Relaxed structures: In2GaAsPSb

Shear strain was applied to In2GaAsPSb between [100] and [010]. The strain is the decrease of the right angle between them, in hundredths of a radian. Indices refer to the conventional cell of the ordered crystal (Cm). Only the atoms relaxed in the strained cells.

In2GaAsPSb (Cm), relaxed in PBEsol (our DFT code):
{"group": "Cm", "cell": {"a": 14.081, "b": 4.242, "c": 6.021, "beta": 114.91}, "sites": [["As", "2a", 0.3365, 0, 0.3131], ["Ga", "2a", 0.346, 0.5, 0.1006], ["In", "2a", 0.1642, 0, 0.3855], ["In", "2a", 0.4887, 0, 0.7593], ["P", "2a", 0.4912, 0.5, 0.0024], ["Sb", "2a", 0.1734, 0.5, 0.6891]]}

In2GaAsPSb (Cm), relaxed in optB86b-vdW (VASP):
{"group": "Cm", "cell": {"a": 14.197, "b": 4.278, "c": 6.071, "beta": 114.9}, "sites": [["As", "2a", 0.3365, 0, 0.313], ["Ga", "2a", 0.3462, 0.5, 0.1004], ["In", "2a", 0.164, 0, 0.3858], ["In", "2a", 0.4888, 0, 0.7593], ["P", "2a", 0.4911, 0.5, 0.0024], ["Sb", "2a", 0.1735, 0.5, 0.6892]]}

In2GaAsPSb (Cm), relaxed in SOGGA (VASP):
{"group": "Cm", "cell": {"a": 14.031, "b": 4.225, "c": 5.999, "beta": 114.9}, "sites": [["As", "2a", 0.1635, 0.5, 0.6871], ["Ga", "2a", 0.1538, 0, 0.899], ["In", "2a", 0.0114, 0.5, 0.2406], ["In", "2a", 0.336, 0.5, 0.6151], ["P", "2a", 0.0089, 0, 0.9977], ["Sb", "2a", 0.3265, 0, 0.3105]]}

In2GaAsPSb (Cm), relaxed in HSE06 (our DFT code):
{"group": "Cm", "cell": {"a": 14.137, "b": 4.259, "c": 6.047, "beta": 114.92}, "sites": [["As", "2a", 0.3365, 0, 0.3141], ["Ga", "2a", 0.3457, 0.5, 0.0998], ["In", "2a", 0.1642, 0, 0.3863], ["In", "2a", 0.489, 0, 0.7594], ["P", "2a", 0.4914, 0.5, 0.0024], ["Sb", "2a", 0.1732, 0.5, 0.688]]}

In2GaAsPSb (Cm), relaxed in HISS (our DFT code):
{"group": "Cm", "cell": {"a": 14.042, "b": 4.228, "c": 6.007, "beta": 114.94}, "sites": [["As", "2a", 0.1634, 0.5, 0.6858], ["Ga", "2a", 0.1545, 0, 0.9002], ["In", "2a", 0.0109, 0.5, 0.2405], ["In", "2a", 0.3358, 0.5, 0.6138], ["P", "2a", 0.0087, 0, 0.9975], ["Sb", "2a", 0.3268, 0, 0.3122]]}

In2GaAsPSb (Cm), +1.12% shear strain between [100] and [010], relaxed in r2SCAN (our DFT code):
6
Lattice="7.0555 -2.0913 0.0043 7.0792 2.1709 0.0045 -2.5458 -0.0145 5.4799" pbc="T T T"
P 14.001 0.077 0.024
Ga 11.7 0.067 0.555
As 3.961 0.026 1.718
In 1.341 0.007 2.118
Sb 7.766 0.048 3.78
In 4.975 0.022 4.165

In2GaAsPSb (Cm), +1.12% shear strain between [100] and [010], relaxed in PBEsol (our DFT code):
6
Lattice="7.0289 -2.0813 0.0033 7.0526 2.1604 0.0034 -2.5371 -0.0144 5.4589" pbc="T T T"
P 13.952 0.076 0.02
Ga 11.658 0.066 0.555
As 3.944 0.026 1.712
In 1.333 0.007 2.106
Sb 7.735 0.048 3.766
In 4.956 0.021 4.148

In2GaAsPSb (Cm), +1.12% shear strain between [100] and [010], relaxed in SOGGA (VASP):
6
Lattice="7.0032 -2.0733 0.0024 7.0268 2.1521 0.0025 -2.5285 -0.0144 5.4408" pbc="T T T"
P 13.9 0.076 0.017
Ga 11.617 0.066 0.553
As 3.93 0.027 1.704
In 1.328 0.007 2.095
Sb 7.706 0.048 3.755
In 4.935 0.02 4.134

In2GaAsPSb (Cm), +1.12% shear strain between [100] and [010], relaxed in HSE06 (our DFT code):
6
Lattice="7.056 -2.09 -0.0011 7.0797 2.1695 -0.001 -2.5503 -0.0145 5.4845" pbc="T T T"
P 14.007 0.077 0.011
Ga 11.699 0.067 0.546
As 3.956 0.026 1.722
In 1.336 0.006 2.119
Sb 7.762 0.047 3.771
In 4.976 0.022 4.164

In2GaAsPSb (Cm), +1.12% shear strain between [100] and [010], relaxed in HISS (our DFT code):
6
Lattice="7.0103 -2.0752 -0.0072 7.0339 2.1541 -0.0071 -2.5385 -0.0144 5.4476" pbc="T T T"
P 13.915 0.077 -0.001
Ga 11.622 0.066 0.532
As 3.929 0.026 1.706
In 1.328 0.006 2.102
Sb 7.708 0.047 3.736
In 4.942 0.022 4.132

In2GaAsPSb (Cm), +2.25% shear strain between [100] and [010], relaxed in r2SCAN (our DFT code):
6
Lattice="7.0435 -2.0513 0.0043 7.0912 2.2109 0.0045 -2.5458 -0.0289 5.4799" pbc="T T T"
P 14.001 0.154 0.024
Ga 11.7 0.134 0.555
As 3.961 0.052 1.718
In 1.34 0.014 2.118
Sb 7.766 0.096 3.781
In 4.975 0.043 4.165

In2GaAsPSb (Cm), +2.25% shear strain between [100] and [010], relaxed in PBEsol (our DFT code):
6
Lattice="7.017 -2.0415 0.0033 7.0645 2.2002 0.0034 -2.5371 -0.0288 5.4589" pbc="T T T"
P 13.952 0.153 0.02
Ga 11.658 0.133 0.555
As 3.943 0.053 1.712
In 1.333 0.014 2.106
Sb 7.735 0.096 3.766
In 4.956 0.042 4.148

In2GaAsPSb (Cm), +2.25% shear strain between [100] and [010], relaxed in SOGGA (VASP):
6
Lattice="6.9913 -2.0336 0.0023 7.0387 2.1918 0.0025 -2.5285 -0.0287 5.4408" pbc="T T T"
P 13.9 0.152 0.017
Ga 11.617 0.133 0.553
As 3.93 0.054 1.704
In 1.328 0.014 2.095
Sb 7.706 0.096 3.755
In 4.934 0.041 4.134

In2GaAsPSb (Cm), +2.25% shear strain between [100] and [010], relaxed in HSE06 (our DFT code):
6
Lattice="7.044 -2.05 -0.0011 7.0918 2.2095 -0.001 -2.5503 -0.0289 5.4845" pbc="T T T"
P 14.008 0.155 0.011
Ga 11.699 0.134 0.546
As 3.956 0.053 1.722
In 1.336 0.012 2.119
Sb 7.762 0.095 3.771
In 4.976 0.045 4.164

In2GaAsPSb (Cm), +2.25% shear strain between [100] and [010], relaxed in HISS (our DFT code):
6
Lattice="6.9984 -2.0355 -0.0072 7.0459 2.1938 -0.0071 -2.5385 -0.0287 5.4476" pbc="T T T"
P 13.915 0.154 -0.001
Ga 11.622 0.133 0.531
As 3.929 0.052 1.706
In 1.328 0.013 2.102
Sb 7.708 0.095 3.736
In 4.942 0.044 4.132

In2GaAsPSb (Cm), +3.38% shear strain between [100] and [010], relaxed in r2SCAN (our DFT code):
6
Lattice="7.0315 -2.0113 0.0043 7.1033 2.2509 0.0045 -2.5459 -0.0434 5.4799" pbc="T T T"
P 14.001 0.231 0.024
Ga 11.7 0.201 0.555
As 3.961 0.078 1.719
In 1.34 0.021 2.118
Sb 7.766 0.145 3.781
In 4.975 0.065 4.165

In2GaAsPSb (Cm), +3.38% shear strain between [100] and [010], relaxed in PBEsol (our DFT code):
6
Lattice="7.005 -2.0017 0.0033 7.0765 2.2401 0.0034 -2.5371 -0.0432 5.4589" pbc="T T T"
P 13.952 0.229 0.02
Ga 11.658 0.2 0.555
As 3.943 0.08 1.712
In 1.333 0.02 2.106
Sb 7.735 0.144 3.766
In 4.956 0.063 4.148

In2GaAsPSb (Cm), +3.38% shear strain between [100] and [010], relaxed in optB86b-vdW (VASP):
6
Lattice="7.0616 -2.0183 0.0023 7.1337 2.2588 0.0024 -2.5584 -0.0435 5.508" pbc="T T T"
P 14.064 0.231 0.018
Ga 11.755 0.203 0.556
As 3.975 0.081 1.726
In 1.341 0.021 2.126
Sb 7.797 0.145 3.799
In 4.995 0.064 4.184

In2GaAsPSb (Cm), +3.38% shear strain between [100] and [010], relaxed in SOGGA (VASP):
6
Lattice="6.9794 -1.9939 0.0023 7.0506 2.2315 0.0025 -2.5285 -0.043 5.4408" pbc="T T T"
P 13.9 0.228 0.017
Ga 11.617 0.199 0.553
As 3.93 0.08 1.704
In 1.328 0.021 2.095
Sb 7.706 0.144 3.755
In 4.934 0.062 4.134

In2GaAsPSb (Cm), +3.38% shear strain between [100] and [010], relaxed in HSE06 (our DFT code):
6
Lattice="7.032 -2.01 -0.0011 7.1038 2.2495 -0.001 -2.5503 -0.0434 5.4844" pbc="T T T"
P 14.008 0.233 0.011
Ga 11.7 0.201 0.545
As 3.956 0.079 1.722
In 1.336 0.018 2.119
Sb 7.761 0.142 3.771
In 4.976 0.067 4.164

In2GaAsPSb (Cm), +3.38% shear strain between [100] and [010], relaxed in HISS (our DFT code):
6
Lattice="6.9865 -1.9957 -0.0072 7.0578 2.2335 -0.0071 -2.5385 -0.0431 5.4476" pbc="T T T"
P 13.915 0.231 -0.001
Ga 11.622 0.199 0.531
As 3.929 0.078 1.707
In 1.328 0.019 2.102
Sb 7.708 0.142 3.736
In 4.942 0.066 4.132
